Relaxed structures: HfCl4

Biaxial strain was applied to HfCl4 in the (001) plane. Positive strain is tensile. The atoms and the rest of the lattice relaxed, so that the only stress is the imposed one.

HfCl4 (P2/c), relaxed in rev-vdW-DF2 (Quantum ESPRESSO):
{"group": "P2/c", "cell": {"a": 6.286, "b": 7.355, "c": 6.174, "beta": 108.77}, "sites": [["Cl", "4g", 0.2297, 0.1091, 0.9961], ["Cl", "4g", 0.2561, 0.3655, 0.483], ["Hf", "2e", 0, 0.165, 0.25]]}

HfCl4 (P2/c), relaxed in rVV10 (VASP):
{"group": "P2/c", "cell": {"a": 6.25, "b": 7.295, "c": 6.2, "beta": 109.23}, "sites": [["Cl", "4g", 0.2334, 0.111, 0.9981], ["Cl", "4g", 0.2591, 0.3708, 0.4872], ["Hf", "2e", 0, 0.1679, 0.25]]}

HfCl4 (P2/c), -2% biaxial strain in the (001) plane, relaxed in rev-vdW-DF2 (Quantum ESPRESSO):
{"group": "P2/c", "cell": {"a": 6.162, "b": 7.205, "c": 6.195, "beta": 107.43}, "sites": [["Cl", "4g", 0.2324, 0.1118, 0.9908], ["Cl", "4g", 0.2579, 0.3702, 0.4785], ["Hf", "2e", 0, 0.1662, 0.25]]}

HfCl4 (P2/c), -1% biaxial strain in the (001) plane, relaxed in rev-vdW-DF2 (Quantum ESPRESSO):
{"group": "P2/c", "cell": {"a": 6.225, "b": 7.279, "c": 6.184, "beta": 108.2}, "sites": [["Cl", "4g", 0.2311, 0.1104, 0.9938], ["Cl", "4g", 0.2572, 0.3679, 0.4812], ["Hf", "2e", 0, 0.1657, 0.25]]}

HfCl4 (P2/c), +1% biaxial strain in the (001) plane, relaxed in rev-vdW-DF2 (Quantum ESPRESSO):
{"group": "P2/c", "cell": {"a": 6.35, "b": 7.426, "c": 6.165, "beta": 109.33}, "sites": [["Cl", "4g", 0.2282, 0.1078, 0.9985], ["Cl", "4g", 0.2549, 0.3632, 0.485], ["Hf", "2e", 0, 0.1642, 0.25]]}

HfCl4 (P2/c), +2% biaxial strain in the (001) plane, relaxed in rev-vdW-DF2 (Quantum ESPRESSO):
{"group": "P2/c", "cell": {"a": 6.413, "b": 7.5, "c": 6.157, "beta": 109.8}, "sites": [["Cl", "4g", 0.2268, 0.1065, 0.0007], ["Cl", "4g", 0.2534, 0.3608, 0.4868], ["Hf", "2e", 0, 0.1634, 0.25]]}

HfCl4 (P2/c), +2% biaxial strain in the (001) plane, relaxed in rVV10 (VASP):
{"group": "P2/c", "cell": {"a": 6.376, "b": 7.44, "c": 6.177, "beta": 110.23}, "sites": [["Cl", "4g", 0.2305, 0.1084, 0.0024], ["Cl", "4g", 0.2566, 0.3664, 0.4906], ["Hf", "2e", 0, 0.1666, 0.25]]}

HfCl4 (P2/c), +2% biaxial strain in the (001) plane, other dimensions held, relaxed in rev-vdW-DF2 (Quantum ESPRESSO):
{"group": "P2/c", "cell": {"a": 6.413, "b": 7.5, "c": 6.188, "beta": 109.16}, "sites": [["Cl", "4g", 0.2256, 0.1066, 0.9983], ["Cl", "4g", 0.2527, 0.3601, 0.4825], ["Hf", "2e", 0, 0.1628, 0.25]]}
